Relaxed structures: AgCl

In AgCl, one Cl atom in 12 (site 2 of 3) was replaced by S or Br. All runs used one cell of 24 atoms, in which the atoms and the lattice relaxed.

S substituting for Cl (site 2 of 3) in AgCl (R3m), 1 in 12, spin-polarized, relaxed in r2SCAN:
{"group": "R3m", "cell": {"a": 8.371, "c": 31.247}, "sites": [["Ag", "3a", 0, 0, 0.0524], ["Ag", "3a", 0, 0, 0.2715], ["Ag", "3a", 0, 0, 0.5096], ["Ag", "9b", 0.0066, 0.5033, 0.275], ["Ag", "9b", 0.012, 0.506, 0.0554], ["Ag", "9b", 0.1817, 0.3633, 0.8318], ["Cl", "3a", 0, 0, 0.4236], ["Cl", "3a", 0, 0, 0.9699], ["Cl", "9b", 0.0015, 0.5007, 0.4155], ["Cl", "9b", 0.0029, 0.5014, 0.973], ["Cl", "9b", 0.1739, 0.3477, 0.5254], ["S", "3a", 0, 0, 0.1951]]}

S substituting for Cl (site 2 of 3) in AgCl (R3m), 1 in 12, spin-polarized, relaxed in PBEsol:
{"group": "R3m", "cell": {"a": 8.27, "c": 30.539}, "sites": [["Ag", "3a", 0, 0, 0.229], ["Ag", "3a", 0, 0, 0.4466], ["Ag", "3a", 0, 0, 0.9931], ["Ag", "9b", 0.0254, 0.5127, 0.0001], ["Ag", "9b", 0.1697, 0.3393, 0.5575], ["Ag", "9b", 0.1703, 0.3406, 0.7778], ["Cl", "3a", 0, 0, 0.079], ["Cl", "3a", 0, 0, 0.5299], ["Cl", "9b", 0.0108, 0.5054, 0.3079], ["Cl", "9b", 0.1673, 0.3345, 0.4178], ["Cl", "9b", 0.1683, 0.3366, 0.8609], ["S", "3a", 0, 0, 0.3061]]}

Br substituting for Cl (site 2 of 3) in AgCl (R3m), 1 in 12, relaxed in r2SCAN (doubtful):
{"group": "R3m", "cell": {"a": 8.597, "c": 30.484}, "sites": [["Ag", "3a", 0, 0, 0.0572], ["Ag", "3a", 0, 0, 0.2814], ["Ag", "3a", 0, 0, 0.503], ["Ag", "9b", 0.0045, 0.5023, 0.0563], ["Ag", "9b", 0.0105, 0.5053, 0.4985], ["Ag", "9b", 0.1673, 0.3346, 0.6123], ["Br", "3a", 0, 0, 0.1921], ["Cl", "3a", 0, 0, 0.4164], ["Cl", "3a", 0, 0, 0.9708], ["Cl", "9b", 0.0018, 0.5009, 0.413], ["Cl", "9b", 0.1668, 0.3336, 0.5261], ["Cl", "9b", 0.1677, 0.3353, 0.3039]]}

Br substituting for Cl (site 2 of 3) in AgCl (R3m), 1 in 12, relaxed in PBEsol:
{"group": "R3m", "cell": {"a": 8.394, "c": 30.4}, "sites": [["Ag", "3a", 0, 0, 0.0556], ["Ag", "3a", 0, 0, 0.2809], ["Ag", "3a", 0, 0, 0.5005], ["Ag", "9b", 0.0021, 0.5011, 0.0556], ["Ag", "9b", 0.0101, 0.505, 0.4983], ["Ag", "9b", 0.167, 0.334, 0.6112], ["Br", "3a", 0, 0, 0.1934], ["Cl", "3a", 0, 0, 0.416], ["Cl", "3a", 0, 0, 0.9711], ["Cl", "9b", 0.0007, 0.5004, 0.4143], ["Cl", "9b", 0.0009, 0.5004, 0.1935], ["Cl", "9b", 0.1679, 0.3358, 0.3048]]}

Br substituting for Cl (site 2 of 3) in AgCl (R3m), 1 in 12, relaxed in HSE06:
{"group": "R3m", "cell": {"a": 8.621, "c": 31.334}, "sites": [["Ag", "3a", 0, 0, 0.2198], ["Ag", "3a", 0, 0, 0.4443], ["Ag", "3a", 0, 0, 0.9999], ["Ag", "9b", 0.0008, 0.5004, 0.2222], ["Ag", "9b", 0.1674, 0.3348, 0.778], ["Ag", "9b", 0.1711, 0.3421, 0.3348], ["Br", "3a", 0, 0, 0.3066], ["Cl", "3a", 0, 0, 0.0841], ["Cl", "3a", 0, 0, 0.5286], ["Cl", "9b", 0.0019, 0.5009, 0.5285], ["Cl", "9b", 0.167, 0.334, 0.6398], ["Cl", "9b", 0.1672, 0.3343, 0.4186]]}
